Hexagonal CsFe2Pb9 from first principles

The starting structure is that of KCo2In9 (P6/mmm), with Co replaced by Fe, In replaced by Pb, and K replaced by Cs.

Method
VASP relaxed the atoms and the lattice in PBE, with PBE PAW potentials (Fe_pv, Cs_sv, Pb_d), a 520 eV cutoff, Gaussian smearing of 0.1 eV and 3×3×3 k-points along the computed cell's own vectors. The spins are collinear and spin–orbit coupling is left out, so no moment has an orbital part. An atom's moment is the part within a sphere round it, so the atoms' moments needn't add up to the cell's. In a test, such moments on V to Ni lay typically 0.2 to 0.4 μB from measured ordered moments. In a test, a search of spin orders like the one below ended with antiparallel spins for three in four known antiferromagnets, and with parallel ones for seven in eight ferromagnets.

Computing times, on virtual CPUs of a shared server
Method | k-points | Work | Runs | Total CPU time
PBE (VASP) | 3×3×3 | 1 cell of 24 atoms, relaxed | 10 | 9.7 h
A total includes any relaxation, mostly from another method's geometry, and further runs for band edges, spin states, other properties or references, whose cells and meshes can differ.

The PBE formation energy is against the pure elements, each relaxed by the same method, and has no fitted corrections. In a test on known compounds, such values lay typically 0.05 eV per atom from measured enthalpies, and over 0.18 in one case of ten.

Results
Property | Method and value
Net spin moment of the 24-atom cell | PBE gives 0.00 μB
Formation energy | PBE gives 0.124 eV/atom
Volume | PBE gives 31.37 Å³ per atom

In PBE the state given has antiparallel spins that cancel, and no gap or one of under 0.1 eV. Its spins started with sizes of 3 μB on Fe. The cell was doubled to hold this order. The crystal was first relaxed from a start with parallel spins, and two other patterns of signs were then tried at that geometry. The lower lay 11 meV per atom of Fe below the first state, so it was relaxed in its turn and is the one given. The first had parallel spins, with a net moment of 8.18 μB for this cell. An order that wasn't tried may lie lower. The relaxation kept the symmetry of the atoms and their starting spins. Any distortions of under 0.02 Å were then averaged out.

As the formation energy is positive, the crystal is unstable against its elements in this method.

Structure
The crystal is hexagonal (P6/mmm). Its 24-atom cell in extended XYZ format, in Å:
24
Lattice="0 0 9.493 9.57 0 0 -4.785 8.2879 0" pbc="T T T"
Fe 4.785 2.763 0
Fe 0 5.525 0
Fe 4.785 2.763 4.747
Fe 0 5.525 4.747
Cs 0 0 0
Cs 0 0 4.747
Pb 4.785 4.714 2.373
Pb 2.392 4.144 0
Pb 4.785 0 0
Pb 3.095 1.787 2.373
Pb 0 3.574 2.373
Pb -1.69 6.501 2.373
Pb 1.69 6.501 2.373
Pb -2.392 4.144 0
Pb 6.475 1.787 2.373
Pb 4.785 4.714 7.12
Pb 2.392 4.144 4.747
Pb 4.785 0 4.747
Pb 3.095 1.787 7.12
Pb 0 3.574 7.12
Pb -1.69 6.501 7.12
Pb 1.69 6.501 7.12
Pb -2.392 4.144 4.747
Pb 6.475 1.787 7.12

Spin moments in μB, in the same order of atoms:
PBE: 2.47 −2.47 −2.47 2.47 0.00 0.00 0.00 0.00 0.00 0.00 0.00 0.00 0.00 0.00 0.00 0.00 0.00 0.00 0.00 0.00 0.00 0.00 0.00 0.00